Relaxed structures: Al4P3As

In Al4P3As, one Al atom in 16 (next to 4 P) was replaced by Ga, Ge or Pb. All runs used one cell of 32 atoms, in which the atoms and the lattice relaxed.

Al4P3As (Pmm2), relaxed in r2SCAN+rVV10:
{"group": "Pmm2", "cell": {"a": 3.901, "b": 7.803, "c": 5.516}, "sites": [["Al", "1a", 0, 0, 0.0119], ["Al", "1b", 0, 0.5, 0.9964], ["Al", "2h", 0.5, 0.2562, 0.496], ["As", "1c", 0.5, 0, 0.7496], ["P", "1d", 0.5, 0.5, 0.7503], ["P", "2g", 0, 0.2536, 0.25]]}

Ga substituting for Al (next to 4 P) in Al4P3As (Pmm2), 1 in 16, relaxed in r2SCAN:
{"group": "Fmm2", "cell": {"a": 15.629, "b": 15.632, "c": 11.05}, "sites": [["Al", "4a", 0, 0, 0.2518], ["Al", "8b", 0.25, 0.25, 0.2441], ["Al", "8c", 0, 0.2499, 0.7441], ["Al", "8d", 0.2499, 0, 0.7517], ["Al", "16e", 0.1249, 0.1219, 0.0019], ["Al", "16e", 0.125, 0.1218, 0.5021], ["As", "16e", 0.125, 0.25, 0.3753], ["Ga", "4a", 0, 0, 0.7519], ["P", "8c", 0, 0.1231, 0.625], ["P", "8c", 0, 0.1232, 0.125], ["P", "8d", 0.1249, 0, 0.8749], ["P", "8d", 0.1251, 0, 0.3748], ["P", "16e", 0.25, 0.1232, 0.125]]}

Ga substituting for Al (next to 4 P) in Al4P3As (Pmm2), 1 in 16, relaxed in PBEsol:
{"group": "Fmm2", "cell": {"a": 15.607, "b": 15.611, "c": 11.035}, "sites": [["Al", "4a", 0, 0, 0.2519], ["Al", "8b", 0.25, 0.25, 0.2437], ["Al", "8c", 0, 0.2498, 0.7437], ["Al", "8d", 0.2498, 0, 0.7518], ["Al", "16e", 0.1249, 0.1217, 0.002], ["Al", "16e", 0.125, 0.1216, 0.5022], ["As", "16e", 0.1249, 0.25, 0.3754], ["Ga", "4a", 0, 0, 0.752], ["P", "8c", 0, 0.1228, 0.6251], ["P", "8c", 0, 0.1231, 0.1251], ["P", "8d", 0.1248, 0, 0.8747], ["P", "8d", 0.1251, 0, 0.3747], ["P", "16e", 0.25, 0.123, 0.1249]]}

Ga substituting for Al (next to 4 P) in Al4P3As (Pmm2), 1 in 16, relaxed in r2SCAN+rVV10:
{"group": "Fmm2", "cell": {"a": 15.599, "b": 15.602, "c": 11.029}, "sites": [["Al", "4a", 0, 0, 0.2518], ["Al", "8b", 0.25, 0.25, 0.2441], ["Al", "8c", 0, 0.2498, 0.7441], ["Al", "8d", 0.2498, 0, 0.7517], ["Al", "16e", 0.1249, 0.1219, 0.0019], ["Al", "16e", 0.125, 0.1218, 0.5021], ["As", "16e", 0.125, 0.25, 0.3753], ["Ga", "4a", 0, 0, 0.7519], ["P", "8c", 0, 0.123, 0.6251], ["P", "8c", 0, 0.1233, 0.1251], ["P", "8d", 0.1249, 0, 0.8748], ["P", "8d", 0.1251, 0, 0.3748], ["P", "16e", 0.25, 0.1232, 0.1249]]}

Ge substituting for Al (next to 4 P) in Al4P3As (Pmm2), 1 in 16, spin-polarized, relaxed in r2SCAN:
{"group": "Fmm2", "cell": {"a": 15.642, "b": 15.675, "c": 11.052}, "sites": [["Al", "4a", 0, 0, 0.2484], ["Al", "8b", 0.25, 0.25, 0.2558], ["Al", "8c", 0, 0.2491, 0.2491], ["Al", "8d", 0.2494, 0, 0.2554], ["Al", "16e", 0.1216, 0.1258, 0.9984], ["Al", "16e", 0.1226, 0.1251, 0.4971], ["As", "16e", 0.2499, 0.125, 0.1249], ["Ge", "4a", 0, 0, 0.7476], ["P", "8c", 0, 0.1248, 0.1256], ["P", "8c", 0, 0.1281, 0.6229], ["P", "8d", 0.1231, 0, 0.3752], ["P", "8d", 0.1249, 0, 0.8775], ["P", "16e", 0.1233, 0.25, 0.3749]]}

Ge substituting for Al (next to 4 P) in Al4P3As (Pmm2), 1 in 16, spin-polarized, relaxed in PBEsol:
{"group": "Fmm2", "cell": {"a": 15.609, "b": 15.633, "c": 11.033}, "sites": [["Al", "4a", 0, 0, 0.248], ["Al", "8b", 0.25, 0.25, 0.2562], ["Al", "8c", 0, 0.2494, 0.2493], ["Al", "8d", 0.2496, 0, 0.2553], ["Al", "16e", 0.1212, 0.126, 0.9982], ["Al", "16e", 0.1226, 0.1247, 0.4972], ["As", "16e", 0.2498, 0.125, 0.1245], ["Ge", "4a", 0, 0, 0.7477], ["P", "8c", 0, 0.1251, 0.1258], ["P", "8c", 0, 0.1268, 0.6239], ["P", "8d", 0.1231, 0, 0.3749], ["P", "8d", 0.1241, 0, 0.8767], ["P", "16e", 0.1232, 0.2498, 0.3751]]}

Ge substituting for Al (next to 4 P) in Al4P3As (Pmm2), 1 in 16, spin-polarized, relaxed in r2SCAN+rVV10:
{"group": "Fmm2", "cell": {"a": 15.604, "b": 15.637, "c": 11.029}, "sites": [["Al", "4a", 0, 0, 0.2482], ["Al", "8b", 0.25, 0.25, 0.2558], ["Al", "8c", 0, 0.2492, 0.2492], ["Al", "8d", 0.2495, 0, 0.2552], ["Al", "16e", 0.1214, 0.1259, 0.9984], ["Al", "16e", 0.1227, 0.1249, 0.4973], ["As", "16e", 0.2499, 0.125, 0.1247], ["Ge", "4a", 0, 0, 0.7474], ["P", "8c", 0, 0.1249, 0.1257], ["P", "8c", 0, 0.1276, 0.6234], ["P", "8d", 0.1232, 0, 0.3751], ["P", "8d", 0.1245, 0, 0.877], ["P", "16e", 0.1233, 0.2499, 0.375]]}

Pb substituting for Al (next to 4 P) in Al4P3As (Pmm2), 1 in 16, spin-polarized, relaxed in r2SCAN:
{"group": "Fmm2", "cell": {"a": 15.76, "b": 15.782, "c": 11.153}, "sites": [["Al", "4a", 0, 0, 0.2482], ["Al", "8b", 0.25, 0.25, 0.2556], ["Al", "8c", 0, 0.2461, 0.248], ["Al", "8d", 0.2463, 0, 0.2566], ["Al", "16e", 0.1237, 0.1272, 0.4941], ["Al", "16e", 0.1239, 0.1267, 0.0017], ["As", "16e", 0.2486, 0.1255, 0.627], ["P", "8c", 0, 0.123, 0.1246], ["P", "8c", 0, 0.1404, 0.6102], ["P", "8d", 0.1212, 0, 0.3759], ["P", "8d", 0.1373, 0, 0.89], ["P", "16e", 0.124, 0.2486, 0.873], ["Pb", "4a", 0, 0, 0.7468]]}

Pb substituting for Al (next to 4 P) in Al4P3As (Pmm2), 1 in 16, spin-polarized, relaxed in PBEsol:
{"group": "Fmm2", "cell": {"a": 15.727, "b": 15.746, "c": 11.133}, "sites": [["Al", "4a", 0, 0, 0.248], ["Al", "8b", 0.25, 0.25, 0.256], ["Al", "8c", 0, 0.2462, 0.2484], ["Al", "8d", 0.2463, 0, 0.2567], ["Al", "16e", 0.1235, 0.1269, 0.0016], ["Al", "16e", 0.1237, 0.127, 0.4938], ["As", "16e", 0.2486, 0.1254, 0.6267], ["P", "8c", 0, 0.1232, 0.1248], ["P", "8c", 0, 0.1397, 0.6109], ["P", "8d", 0.1211, 0, 0.3757], ["P", "8d", 0.1367, 0, 0.8898], ["P", "16e", 0.1238, 0.2487, 0.8731], ["Pb", "4a", 0, 0, 0.7473]]}

Pb substituting for Al (next to 4 P) in Al4P3As (Pmm2), 1 in 16, spin-polarized, relaxed in r2SCAN+rVV10:
{"group": "Fmm2", "cell": {"a": 15.724, "b": 15.752, "c": 11.129}, "sites": [["Al", "4a", 0, 0, 0.2482], ["Al", "8b", 0.25, 0.25, 0.2556], ["Al", "8c", 0, 0.246, 0.2482], ["Al", "8d", 0.2464, 0, 0.2566], ["Al", "16e", 0.1238, 0.1272, 0.4941], ["Al", "16e", 0.1238, 0.1267, 0.0017], ["As", "16e", 0.2486, 0.1254, 0.6269], ["P", "8c", 0, 0.123, 0.1247], ["P", "8c", 0, 0.1406, 0.6103], ["P", "8d", 0.1212, 0, 0.376], ["P", "8d", 0.137, 0, 0.8899], ["P", "16e", 0.124, 0.2486, 0.873], ["Pb", "4a", 0, 0, 0.7464]]}
